Computed properties of BeMg3Se4 (R3m)

This crystal was derived from BeZn3Se4 (R3m; itself made from ZnSe by substitution) by replacing Zn by Mg.

How was it computed?
Structure relaxed by HSE06 in a DFT program. Relaxed separately: r2SCAN and the hybrid CAM-B3LYP+SOC.

Computing times, on virtual CPUs of a shared Intel Xeon server
Method | k-points | One run
HSE06 | 6×6×6 | 1.9 min on 6 CPUs
r2SCAN | 10×10×10 | 6.8 min on 1 CPU
CAM-B3LYP+SOC | 4×4×4 | 3.7 min on 16 CPUs
One run is the wall time to compute the 8-atom cell from scratch, at fixed geometry with those k-points, plus any analysis of its bands, orbitals and charges, which differs between methods. Semilocal runs correct the energies, forces and stresses of HSE06 and CAM-B3LYP+SOC for a coarse k-mesh, and a single run's time leaves them out.

CAM-B3LYP is a long-range-corrected hybrid that was made for molecules, and leaves out a solid's screening. CAM-B3LYP typically makes a semiconductor's gap 2.5 eV too wide.

What does the calculation predict?
Property | Method and value
Band gap (eV) | HSE06 gives 3.58, r2SCAN gives 3.28, CAM-B3LYP+SOC gives 6.24
Formation energy (eV/atom) | HSE06 gives −1.218, r2SCAN gives −1.263
Volume per atom (Å³) | HSE06 gives 23.97, r2SCAN gives 23.97, CAM-B3LYP+SOC gives 23.92
Harmonic-mean electron mass (m_e) | r2SCAN gives 0.221
Harmonic-mean hole mass (m_e) | r2SCAN gives 0.55

In HSE06 the gap is direct.

What is known of its stability?
At 0 K, the machine-learned potential PET-OMat-S finds no imaginary vibration in a supercell of 32 atoms.

Where are the atoms?
The crystal is trigonal (R3m). Its primitive cell in JSON:
{"lattice_angstrom": [[-4.0545, 0.0, 0.0], [2.0273, -3.5113, 0.0], [2.0273, 1.1704, 13.4669]], "species": ["Be", "Mg", "Mg", "Mg", "Se", "Se", "Se", "Se"], "fractional": [[0.0025, 0.0012, 0.0037], [0.5092, 0.2546, 0.7638], [0.0008, 0.5004, 0.5012], [0.4924, 0.7462, 0.2385], [0.6368, 0.3184, 0.9552], [0.1275, 0.5638, 0.6913], [0.6191, 0.8096, 0.4287], [0.1117, 0.0559, 0.1676]]}